Tetragonal Nb4VCrMn6 from first principles

Nb4VCrMn6 was derived from Nb2VMn3 (P4/mmm) by replacing 50% of the V by Cr in an ordered pattern.

Method
We optimised the atoms and lattice with plane-wave r2SCAN in our DFT code, keeping the symmetry. For comparison we relaxed it with the hybrid HSE06 (our DFT code), PBEsol (our DFT code) and the machine-learned potential MACE-MPA-0.

Computing times, on virtual CPUs of a shared AMD EPYC server
Method | k-points | One run
r2SCAN (our DFT code) | 8×8×8 | 1.9 min on 1 CPU
PBEsol (our DFT code) | 8×8×8 | 52 s on 1 CPU
MS2 (VASP) | 8×8×8 | not given
HSE06 (our DFT code) | 8×8×8 | 47 s on 16 CPUs
MACE-MPA-0 | n/a | under 1 s on 1 CPU
One run is the wall time to compute the 12-atom cell from scratch, at fixed geometry with those k-points, plus any analysis of its bands, orbitals and charges, which differs between methods.

The properties listed below are for a state with no moment on Cr or Mn. The formation energy's elemental references include antiferromagnetic fcc Mn. HSE06 tends to make a metal's bands too wide and its moments too large, so a GGA is often nearer to measurement. The density of states is a broadened average over interpolated bands, and can be 20% or more from the value at the Fermi level itself.

Properties
Property | r2SCAN | HSE06 | PBEsol | MACE-MPA-0
Formation energy (eV/atom) | 0.104 | 0.744 | −0.094 | −0.105
Volume per atom (Å³) | 13.25 | 13.14 | 12.97 | 13.64
Bulk modulus (GPa) | n/a | n/a | 248 | 216
Density of states within 0.4 eV of E_F (states/eV per atom) | 0.67 | 0.39 | 0.90 | n/a
Shear modulus (GPa) | n/a | n/a | 92 | 64
Debye temperature from elasticity (K) | n/a | n/a | 466 | 394

It has no band gap in r2SCAN. It has none in HSE06 either.

Stability
At 0 K, r2SCAN finds no imaginary vibration at the zone centre. In r2SCAN it is unstable against its elements.

Structure
The crystal is tetragonal (I4/mmm). Its primitive cell in extended XYZ format, in Å:
12
Lattice="0 4.2125 0 0 0 -4.2125 -8.9598 -2.1063 2.1063" pbc="T T T"
Cr 0 0 0
V 0 2.106 -2.106
Mn -4.48 0 -2.106
Mn -4.48 2.106 0
Mn -1.37 0 -2.106
Mn -1.37 2.106 0
Mn -7.59 0 -2.106
Mn -7.59 2.106 0
Nb -2.937 0 0
Nb -2.942 2.106 -2.106
Nb -6.018 0 0
Nb -6.023 2.106 -2.106